Relaxed structures: ScInN2

Biaxial strain was applied to ScInN2 in the (001) plane. Positive strain is tensile. Indices refer to the conventional cell of the ordered crystal (C2/m). On the cubic axes of the simpler crystal in which Sc and In aren't told apart, (001) is of the type {311}. The atoms and the rest of the lattice relaxed, so that the only stress is the imposed one.

ScInN2 (C2/m), -0.75% biaxial strain in the (001) plane, relaxed in PBEsol:
{"group": "C2/m", "cell": {"a": 10.612, "b": 3.208, "c": 5.596, "beta": 98.92}, "sites": [["In", "4i", 0.1259, 0, 0.3708], ["N", "2a", 0, 0, 0], ["N", "2d", 0, 0.5, 0.5], ["N", "4i", 0.2465, 0, 0.7627], ["Sc", "4i", 0.1242, 0.5, 0.8731]]}

ScInN2 (C2/m), -1.5% biaxial strain in the (001) plane, relaxed in PBEsol:
{"group": "C2/m", "cell": {"a": 10.532, "b": 3.184, "c": 5.628, "beta": 98.67}, "sites": [["In", "4i", 0.126, 0, 0.3701], ["N", "2a", 0, 0, 0], ["N", "2d", 0, 0.5, 0.5], ["N", "4i", 0.2467, 0, 0.763], ["Sc", "4i", 0.1242, 0.5, 0.8729]]}

ScInN2 (C2/m), -2.25% biaxial strain in the (001) plane, relaxed in PBEsol:
{"group": "C2/m", "cell": {"a": 10.452, "b": 3.16, "c": 5.661, "beta": 98.45}, "sites": [["In", "4i", 0.126, 0, 0.3695], ["N", "2a", 0, 0, 0], ["N", "2d", 0, 0.5, 0.5], ["N", "4i", 0.247, 0, 0.7633], ["Sc", "4i", 0.1241, 0.5, 0.8727]]}

ScInN2 (C2/m), -2.25% biaxial strain in the (001) plane, other dimensions held, relaxed in PBEsol:
{"group": "C2/m", "cell": {"a": 10.452, "b": 3.16, "c": 5.564, "beta": 99.0}, "sites": [["In", "4i", 0.126, 0, 0.3706], ["N", "2a", 0, 0, 0], ["N", "2d", 0, 0.5, 0.5], ["N", "4i", 0.2466, 0, 0.7628], ["Sc", "4i", 0.1241, 0.5, 0.8729]]}
